Trigonal TaSi6C7 from first principles

This crystal was built from SnSi6C7 (R3m; itself made from SiC by substitution) by replacing Sn by Ta.

PBEsol: plane-wave DFT (VASP), gave the structure
PET-OMat-S: machine-learned potential, relaxed for itself

Computing times, on virtual CPUs of a shared server
Method | k-points | One run
PBEsol (VASP) | 11×11×11 | 3.3 min on 4 CPUs
PET-OMat-S | n/a | under 1 s on 1 CPU
One run is the wall time to compute the 14-atom cell from scratch, at fixed geometry with those k-points, plus any analysis of its bands, orbitals and charges, which differs between methods.

The density of states is a broadened average over interpolated bands, and can be 20% or more from the value at the Fermi level itself. The formation energy's elemental references include diamond-cubic C.

The crystal is trigonal (R3m). Its primitive cell in extended XYZ format, in Å:
14
Lattice="-2.6951 0 1.556 2.6951 0 1.556 0.8984 18.1533 -1.556" pbc="T T T"
C 0 8.354 0
C 0 13.369 0
C -0.898 3.322 1.556
C 1.797 10.859 0
C 0.898 0.812 1.556
C 0.898 5.843 1.556
C 0.898 16.468 1.556
Si 0 10.255 0
Si -0.898 5.227 1.556
Si 1.797 12.775 0
Si 0.898 2.713 1.556
Si 0.898 7.743 1.556
Si 0 0.201 0
Ta 0 15.518 0

At 0 K, PET-OMat-S finds no imaginary vibration in a supercell of 56 atoms.

Property | PBEsol | PET-OMat-S
Formation energy (eV/atom) | −0.146 | −0.155
Volume per atom (Å³) | 10.88 | 11.02
Bulk modulus (GPa) | n/a | 203
Density of states within 0.4 eV of E_F (states/eV per atom) | 0.16 | n/a

It has no band gap in PBEsol.